Crystal record: AgNi2Co3 (P4/mmm)

This crystal was modelled from PtNi2Al3 (P4/mmm) by replacing Al by Co, then replacing Pt by Ag.

Structure relaxed by r2SCAN in our DFT code. Also run on that structure: PBEsol+SOC (VASP). Relaxed separately: the hybrid HSE06 (our DFT code) and PBEsol (our DFT code).

Computing times, on virtual CPUs of a shared AMD EPYC server
Method | k-points | One run
r2SCAN (our DFT code) | 14×14×4 | 1.8 min on 1 CPU
PBEsol (our DFT code) | 14×14×4 | 82 s on 1 CPU
PBEsol+SOC (VASP) | 14×14×4 | not given
OFR2 (VASP) | 14×14×4 | not given
r2SCAN+rVV10 (our DFT code) | 14×14×4 | 62 s on 1 CPU
HSE06 (our DFT code) | 11×11×3 | 51 s on 8 CPUs
PBEsol+DMFT (w2dynamics) | 18×18×4 | not given
One run is the wall time to compute the 6-atom cell from scratch, at fixed geometry with those k-points, plus any analysis of its bands, orbitals and charges, which differs between methods. DMFT's k-points and times are for primitive cells, which can have fewer atoms, and one run covers its bands and all the iterations of its loop.

r2SCAN tends to overstate a metal's moments. HSE06 tends to make a metal's bands too wide and its moments too large, so a GGA is often nearer to measurement. The density of states is a broadened average over interpolated bands, and can be 20% or more from the value at the Fermi level itself. The spins were started parallel, and another order may lie lower.

data_AgNi2Co3
_symmetry_space_group_name_H-M 'P4/mmm'
_symmetry_Int_Tables_number 123
_cell_length_a 2.512
_cell_length_b 2.512
_cell_length_c 11.289
_cell_angle_alpha 90
_cell_angle_beta 90
_cell_angle_gamma 90
loop_
_atom_site_label
_atom_site_fract_x
_atom_site_fract_y
_atom_site_fract_z
Co1 0.5 0.5 0.5
Co2 0.5 0.5 0.1909
Ni1 0 0 0.3456
Ag1 0 0 0

Property | r2SCAN | HSE06 | PBEsol | PBEsol+SOC
Formation energy (eV/atom) | 0.173 | −0.004 | 0.198 | n/a
Spin moment per atom (μB) | 1.17 | 1.28 | 1.07 | 1.08
Volume per atom (Å³) | 11.87 | 12.65 | 11.53 | n/a
Bulk modulus (GPa) | n/a | n/a | 201 | n/a
Density of states at E_F (states/eV per atom) | 0.66 | 0.37 | 1.28 | 1.30
Shear modulus (GPa) | n/a | n/a | 84 | n/a

It has no band gap in r2SCAN, and the states at the Fermi level are mainly Co d and Ni d. It has none in HSE06 either. The force field EAM disagrees on the shear modulus, giving 54 GPa. Dynamical mean-field theory (PBEsol+DMFT in w2dynamics; U = 7.3 eV and J = 0.88 eV on Co d; U = 8.5 eV and J = 0.93 eV on Ni d) describes the paramagnet at 600 K. Such results depend on U and J. The paramagnet is a metal whose quasiparticles are damped, so its mass enhancement is rough. It has a mass enhancement of 3.8 and unscreened d moments of up to 1.5 μB.

At 0 K, r2SCAN finds no imaginary vibration at the zone centre. In r2SCAN it is unstable against its elements.